Mo2Co3Pd3 (Pmmm)

Mo2Co3Pd3 was built from Fe2Co3Ni3 (Pmmm; itself made from Ni3Fe by substitution) by replacing Fe by Mo, then replacing Ni by Pd.

The geometry is from PBEsol (420 eV cutoff) under symmetry constraints. Values from the machine-learned potential MACE-MPA-0 follow a separate relaxation.

Computing times, on virtual CPUs of a shared Intel Xeon (Granite Rapids) server
Method | k-points | One run
PBEsol | 10×10×5 | 88 s on 8 CPUs
MACE-MPA-0 | n/a | under 1 s on 1 CPU
One run is the wall time to compute the 8-atom cell from scratch, at fixed geometry with those k-points, plus any analysis of its bands, orbitals and charges, which differs between methods.

A machine-learned potential finds that this structure, once disturbed, distorts and gains at least 46 meV per atom. The density of states is a broadened average over interpolated bands, and can be 20% or more from the value at the Fermi level itself. Bulk Mo2Co3Pd3 was computed with parallel spins. At its relaxed geometry under PBEsol, the lower of two antiparallel starts ends within 15 meV per magnetic atom, so the true order is left open.

The crystal is orthorhombic (Pmmm). Its primitive cell in POSCAR format:
Mo2Co3Pd3
1.0
3.8473 0 0
0 3.5954 0
0 0 7.486
Mo Co Pd
2 3 3
Direct
0 0 0
0 0 0.5
0 0.5 0.2422
0.5 0.5 0
0 0.5 0.7578
0.5 0 0.2417
0.5 0.5 0.5
0.5 0 0.7583

At 0 K, MACE-MPA-0 finds it unstable, with imaginary vibration in a supercell of 32 atoms (down to 41i cm⁻¹). In PBEsol it is unstable against its elements.

Property | PBEsol | MACE-MPA-0
Formation energy (eV/atom) | 0.106 | 0.127
Spin moment per atom (μB) | 0.13 | n/a
Volume per atom (Å³) | 12.94 | 13.51
Bulk modulus (GPa) | n/a | 216
Density of states at E_F (states/eV per atom) | 1.23 | n/a

It has no band gap in PBEsol, and the states at the Fermi level are mainly Mo d and Co d. The force field EAM has no result, as it relaxes the parent to another structure.